Computed properties of TaPtGa (F-43m)

The starting structure is a calculated one from the Open Quantum Materials Database.

Method
We optimised the atoms and lattice with plane-wave r2SCAN in VASP, keeping the symmetry. We then ran the hybrid HSE06 (VASP) on the result.

Computing times, on virtual CPUs of a shared Intel Xeon server
Method | k-points | One run
r2SCAN (VASP) | 9×9×9 | not given
HLE17 (VASP) | 9×9×9 | not given
MS2 (GPAW) | 9×9×9 | 81 s on 2 CPUs
DD-r2SCANH (VASP) | 5×5×5 | not given
HSE06 (VASP) | 5×5×5 | not given
RPA@r2SCAN (VASP) | n/a | not given
One run is the wall time to compute the 3-atom cell from scratch, at fixed geometry with those k-points, plus any analysis of its bands, orbitals and charges, which differs between methods. One run of DD-r2SCANH (VASP) leaves out the run for its permittivity. The RPA's time for a cell covers about twenty starts of its program, on the primitive cell and several k-meshes, which count as one run.

Spin-orbit coupling is left out of the gap, though the crystal holds Pt. A mobility here is the drift mobility that phonons alone allow, with no impurities, defects or alloy disorder; a Hall mobility can be 0.6 to 2 times that. It is from the Boltzmann equation at the r2SCAN geometry, with bands fitted to a separate HSE06 run and spin–orbit coupling added. The phonons and couplings are PBEsol's, as the program for them takes no meta-GGA. The phonons are adjusted to match the speeds of sound and zone-centre vibrations of r2SCAN (VASP), and PBEsol's permittivity is lowered by a rule tuned to measured ones. In tests with r2SCAN the mobility was 0.7 to 1.2 times the highest measured one for the purest crystals (Si, Ge, GaAs and InP). Across 33 crystals this ratio was typically 1.3, as it was with PBEsol, and between 0.8 and 5 in four cases out of five. A change of under about 10% can be numerical.

Structure
The crystal is cubic (F-43m). Its primitive cell in JSON:
{"lattice_angstrom": [[0.0, 3.0102, 3.0102], [3.0102, 0.0, 3.0102], [3.0102, 3.0102, 0.0]], "species": ["Ga", "Ta", "Pt"], "fractional": [[0.5, 0.5, 0.5], [0.0, 0.0, 0.0], [0.75, 0.75, 0.75]]}

Properties
Method | Band gap (eV) | Formation energy (eV/atom) | Volume per atom (Å³) | Electron mobility at 300 K (mean over directions), in cm²/(V s)
r2SCAN | 1.26 | −0.696 | 18.18 | 542
HSE06 | 1.64 | n/a | n/a | n/a

In r2SCAN the conduction edge is mainly Ta d. HLE17 in the program VASP disagrees on the band gap, giving 0.42 eV.

Stability
At 0 K, r2SCAN finds no imaginary vibration at the zone centre. The RPA's numerical error is about 5 meV per atom in a crystal with a clear gap and 15 in one without, or at times three times that, so it doesn't resolve smaller differences. In RPA@r2SCAN (VASP), at the r2SCAN geometry, this crystal's formation energy from the elements is −0.617 eV/atom.